Relaxed structures: V4Pd5

The outermost plane of Pd on both faces of a (001) film of V4Pd5 was replaced by Ni, Ag or Pt. The film has 36 atoms in its cell. They relaxed, at the in-plane lattice that an earlier step gave it.

A (001) film of V4Pd5, about 7 Å thick, relaxed in PBEsol:
36
Lattice="8.1971 0 0 0 8.1971 0 0 0 18.5485" pbc="T T F"
Pd 4.099 4.099 6.445
Pd 1.425 1.425 6.48
Pd 6.772 1.425 6.48
Pd 1.425 6.772 6.48
Pd 6.772 6.772 6.48
V 4.099 1.233 6.789
V 1.233 4.099 6.789
V 6.964 4.099 6.789
V 4.099 6.964 6.789
Pd 0 0 8.275
V 2.737 0 8.286
V 5.46 0 8.286
V 0 2.737 8.286
V 0 5.46 8.286
Pd 2.741 2.741 8.351
Pd 5.456 2.741 8.351
Pd 2.741 5.456 8.351
Pd 5.456 5.456 8.351
Pd 1.357 1.357 10.198
Pd 6.84 1.357 10.198
Pd 1.357 6.84 10.198
Pd 6.84 6.84 10.198
V 4.099 1.362 10.263
V 1.362 4.099 10.263
Pd 4.099 4.099 10.273
V 6.835 4.099 10.263
V 4.099 6.835 10.263
V 2.865 0 11.76
V 5.332 0 11.76
V 0 2.865 11.76
V 0 5.332 11.76
Pd 0 0 12.103
Pd 2.673 2.673 12.069
Pd 5.524 2.673 12.069
Pd 2.673 5.524 12.069
Pd 5.524 5.524 12.069

A (001) film of V4Pd5, about 7 Å thick, relaxed in r2SCAN:
36
Lattice="8.1971 0 0 0 8.1971 0 0 0 18.5485" pbc="T T F"
Pd 1.432 1.432 6.421
Pd 6.765 1.432 6.421
Pd 4.099 4.099 6.404
Pd 1.432 6.765 6.421
Pd 6.765 6.765 6.421
V 4.099 1.237 6.767
V 1.237 4.099 6.767
V 6.96 4.099 6.767
V 4.099 6.96 6.767
V 2.738 0 8.243
V 5.459 0 8.243
V 0 2.738 8.243
V 0 5.459 8.243
Pd 0 0 8.25
Pd 2.741 2.741 8.348
Pd 5.456 2.741 8.348
Pd 2.741 5.456 8.348
Pd 5.456 5.456 8.348
Pd 1.358 1.358 10.201
Pd 6.84 1.358 10.201
Pd 1.358 6.84 10.201
Pd 6.84 6.84 10.201
V 4.099 1.361 10.306
V 1.361 4.099 10.306
Pd 4.099 4.099 10.298
V 6.836 4.099 10.306
V 4.099 6.836 10.306
V 2.861 0 11.782
V 5.336 0 11.782
V 0 2.861 11.782
V 0 5.336 11.782
Pd 0 0 12.144
Pd 2.666 2.666 12.127
Pd 5.531 2.666 12.127
Pd 2.666 5.531 12.127
Pd 5.531 5.531 12.127

A (001) film of V4Pd5, about 7 Å thick, with Ni for the outermost Pd, spin-polarized, relaxed in PBEsol:
36
Lattice="8.1971 0 0 0 8.1971 0 0 0 18.6576" pbc="T T F"
Ni 4.099 4.099 6.746
V 4.099 1.222 6.806
Ni 1.306 1.306 6.803
Ni 6.891 1.306 6.803
V 1.222 4.099 6.806
V 6.975 4.099 6.806
Ni 1.306 6.891 6.803
Ni 6.891 6.891 6.803
V 4.099 6.975 6.806
V 2.691 0 8.35
V 5.506 0 8.35
V 0 2.691 8.35
Pd 2.714 2.714 8.323
Pd 5.483 2.714 8.323
V 0 5.506 8.35
Pd 2.714 5.483 8.323
Pd 5.483 5.483 8.323
Pd 0 0 8.494
Pd 4.099 4.099 10.164
Pd 1.384 1.384 10.335
V 4.099 1.408 10.308
Pd 6.813 1.384 10.335
V 1.408 4.099 10.308
V 6.789 4.099 10.308
Pd 1.384 6.813 10.335
V 4.099 6.789 10.308
Pd 6.813 6.813 10.335
Ni 0 0 11.911
V 2.876 0 11.852
V 5.321 0 11.852
Ni 2.792 2.792 11.854
Ni 5.405 2.792 11.854
V 0 2.876 11.852
V 0 5.321 11.852
Ni 2.792 5.405 11.854
Ni 5.405 5.405 11.854

A (001) film of V4Pd5, about 7 Å thick, with Ni for the outermost Pd, spin-polarized, relaxed in r2SCAN (doubtful):
36
Lattice="8.1971 0 0 0 8.1971 0 0 0 18.6576" pbc="T T F"
V 4.099 1.282 6.589
V 1.282 4.099 6.589
V 6.915 4.099 6.589
V 4.099 6.915 6.589
Ni 1.284 1.284 6.763
Ni 6.913 1.284 6.763
Ni 4.099 4.099 6.766
Ni 1.284 6.913 6.763
Ni 6.913 6.913 6.763
V 2.687 0 8.289
V 5.51 0 8.289
V 0 2.687 8.289
Pd 2.694 2.694 8.312
Pd 5.504 2.694 8.312
V 0 5.51 8.289
Pd 2.694 5.504 8.312
Pd 5.504 5.504 8.312
Pd 0 0 8.515
Pd 4.099 4.099 10.143
Pd 1.405 1.405 10.345
Pd 6.792 1.405 10.345
Pd 1.405 6.792 10.345
Pd 6.792 6.792 10.345
V 4.099 1.412 10.368
V 1.412 4.099 10.368
V 6.785 4.099 10.368
V 4.099 6.785 10.368
Ni 0 0 11.892
Ni 2.815 2.815 11.895
Ni 5.382 2.815 11.895
Ni 2.815 5.382 11.895
Ni 5.382 5.382 11.895
V 2.816 0 12.068
V 5.381 0 12.068
V 0 2.816 12.068
V 0 5.381 12.068

A (001) film of V4Pd5, about 7 Å thick, with Ag for the outermost Pd, relaxed in PBEsol:
36
Lattice="8.1971 0 0 0 8.1971 0 0 0 18.6576" pbc="T T F"
Ag 1.372 1.372 6.347
Ag 6.825 1.372 6.347
Ag 1.372 6.825 6.347
Ag 6.825 6.825 6.347
Ag 4.099 4.099 6.409
V 4.099 1.045 6.787
V 1.045 4.099 6.787
V 7.152 4.099 6.787
V 4.099 7.152 6.787
Pd 2.698 2.698 8.296
Pd 5.5 2.698 8.296
Pd 2.698 5.5 8.296
Pd 5.5 5.5 8.296
Pd 0 0 8.417
V 2.733 0 8.532
V 5.464 0 8.532
V 0 2.733 8.532
V 0 5.464 8.532
V 4.099 1.366 10.125
V 1.366 4.099 10.125
V 6.831 4.099 10.125
V 4.099 6.831 10.125
Pd 4.099 4.099 10.241
Pd 1.401 1.401 10.362
Pd 6.796 1.401 10.362
Pd 1.401 6.796 10.362
Pd 6.796 6.796 10.362
V 3.054 0 11.871
V 5.143 0 11.871
V 0 3.054 11.871
V 0 5.143 11.871
Ag 0 0 12.249
Ag 2.727 2.727 12.311
Ag 5.47 2.727 12.311
Ag 2.727 5.47 12.311
Ag 5.47 5.47 12.311

A (001) film of V4Pd5, about 7 Å thick, with Ag for the outermost Pd, relaxed in r2SCAN (doubtful: this method may have relaxed the cell to another structure than the given one):
36
Lattice="8.1971 0 0 0 8.1971 0 0 0 18.6576" pbc="T T F"
Ag 1.356 1.356 6.3
Ag 6.841 1.356 6.3
Ag 4.099 4.099 6.27
Ag 1.356 6.841 6.3
Ag 6.841 6.841 6.3
V 4.099 0.894 6.654
V 0.894 4.099 6.654
V 7.303 4.099 6.654
V 4.099 7.303 6.654
Pd 2.708 2.708 8.198
Pd 5.489 2.708 8.198
Pd 2.708 5.489 8.198
Pd 5.489 5.489 8.198
Pd 0 0 8.425
V 2.697 0 8.669
V 5.5 0 8.669
V 0 2.697 8.669
V 0 5.5 8.669
V 4.099 1.402 9.989
V 1.402 4.099 9.989
V 6.795 4.099 9.989
V 4.099 6.795 9.989
Pd 4.099 4.099 10.232
Pd 1.39 1.39 10.46
Pd 6.807 1.39 10.46
Pd 1.39 6.807 10.46
Pd 6.807 6.807 10.46
V 3.204 0 12.003
V 4.993 0 12.003
V 0 3.204 12.003
V 0 4.993 12.003
Ag 0 0 12.388
Ag 2.743 2.743 12.358
Ag 5.454 2.743 12.358
Ag 2.743 5.454 12.358
Ag 5.454 5.454 12.358

A (001) film of V4Pd5, about 7 Å thick, with Pt for the outermost Pd, spin-polarized, relaxed in PBEsol:
36
Lattice="8.1971 0 0 0 8.1971 0 0 0 18.6576" pbc="T T F"
Pt 4.099 4.099 6.525
Pt 1.417 1.417 6.556
Pt 6.78 1.417 6.556
Pt 1.417 6.78 6.556
Pt 6.78 6.78 6.556
V 4.099 1.27 6.763
V 1.27 4.099 6.763
V 6.927 4.099 6.763
V 4.099 6.927 6.763
V 2.732 0 8.286
V 5.465 0 8.286
V 0 2.732 8.286
V 0 5.465 8.286
Pd 0 0 8.369
Pd 2.738 2.738 8.414
Pd 5.459 2.738 8.414
Pd 2.738 5.459 8.414
Pd 5.459 5.459 8.414
Pd 1.361 1.361 10.243
Pd 6.837 1.361 10.243
Pd 1.361 6.837 10.243
Pd 6.837 6.837 10.243
Pd 4.099 4.099 10.289
V 4.099 1.367 10.372
V 1.367 4.099 10.372
V 6.83 4.099 10.372
V 4.099 6.83 10.372
V 2.829 0 11.895
V 5.368 0 11.895
V 0 2.829 11.895
V 0 5.368 11.895
Pt 0 0 12.132
Pt 2.681 2.681 12.101
Pt 5.516 2.681 12.101
Pt 2.681 5.516 12.101
Pt 5.516 5.516 12.101
